Relaxed structures: AlB3N4

In AlB3N4, every N atom was replaced by P or As. Each began in the structure of AlB3N4, and the atoms and the lattice relaxed within its symmetry.

AlB3N4 (Pmm2), unstable to distortion according to a learned potential, relaxed in r2SCAN+D3(BJ) (VASP):
{"group": "Pmm2", "cell": {"a": 2.631, "b": 6.698, "c": 4.688}, "sites": [["Al", "1c", 0.5, 0, 0.4731], ["B", "1a", 0, 0, 0.9769], ["B", "1b", 0, 0.5, 0.0194], ["B", "1d", 0.5, 0.5, 0.5225], ["N", "1a", 0, 0, 0.6862], ["N", "1b", 0, 0.5, 0.3549], ["N", "1c", 0.5, 0, 0.113], ["N", "1d", 0.5, 0.5, 0.8541]]}

AlB3P4 (Pmm2), unstable to distortion according to a learned potential, relaxed in r2SCAN+D3(BJ) (VASP):
{"group": "Pmm2", "cell": {"a": 3.34, "b": 7.207, "c": 5.961}, "sites": [["Al", "1c", 0.5, 0, 0.4867], ["B", "1a", 0, 0, 0.999], ["B", "1b", 0, 0.5, 0.0042], ["B", "1d", 0.5, 0.5, 0.5053], ["P", "1a", 0, 0, 0.7013], ["P", "1b", 0, 0.5, 0.3374], ["P", "1c", 0.5, 0, 0.1288], ["P", "1d", 0.5, 0.5, 0.8372]]}

AlB3P4 (Pmm2), unstable to distortion according to a learned potential, relaxed in PBE+D3(BJ) (VASP):
{"group": "Pmm2", "cell": {"a": 3.337, "b": 6.755, "c": 5.976}, "sites": [["Al", "1c", 0.5, 0, 0.4838], ["B", "1a", 0, 0, 0.9977], ["B", "1b", 0, 0.5, 0.0061], ["B", "1d", 0.5, 0.5, 0.5075], ["P", "1a", 0, 0, 0.7009], ["P", "1b", 0, 0.5, 0.3391], ["P", "1c", 0.5, 0, 0.1259], ["P", "1d", 0.5, 0.5, 0.839]]}

AlB3As4 (Pmm2), unstable to distortion according to a learned potential, relaxed in r2SCAN+D3(BJ) (VASP):
{"group": "Pmm2", "cell": {"a": 3.505, "b": 7.395, "c": 6.23}, "sites": [["Al", "1c", 0.5, 0, 0.4896], ["As", "1a", 0, 0, 0.699], ["As", "1b", 0, 0.5, 0.336], ["As", "1c", 0.5, 0, 0.1332], ["As", "1d", 0.5, 0.5, 0.8359], ["B", "1a", 0, 0, 0.9993], ["B", "1b", 0, 0.5, 0.003], ["B", "1d", 0.5, 0.5, 0.504]]}

AlB3As4 (Pmm2), unstable to distortion according to a learned potential, relaxed in PBE+D3(BJ) (VASP):
{"group": "Pmm2", "cell": {"a": 3.516, "b": 6.928, "c": 6.263}, "sites": [["Al", "1c", 0.5, 0, 0.487], ["As", "1a", 0, 0, 0.6984], ["As", "1b", 0, 0.5, 0.3377], ["As", "1c", 0.5, 0, 0.1302], ["As", "1d", 0.5, 0.5, 0.8378], ["B", "1a", 0, 0, 0.9979], ["B", "1b", 0, 0.5, 0.0049], ["B", "1d", 0.5, 0.5, 0.5062]]}
